Relaxed structures: AlTaO4

In AlTaO4 at 2.5 GPa, every Al atom was replaced by Ti, Y, La or Lu. Each began in the structure of AlTaO4, and the atoms and the lattice relaxed at 2.5 GPa within its symmetry.

TiTaO4 (P-4m2), at 2.5 GPa, spin-polarized, relaxed in PBEsol (VASP):
{"group": "P-4m2", "cell": {"a": 3.449, "c": 5.01}, "sites": [["O", "2g", 0, 0.5, 0.1885], ["O", "2g", 0, 0.5, 0.6962], ["Ta", "1a", 0, 0, 0], ["Ti", "1c", 0.5, 0.5, 0.5]]}
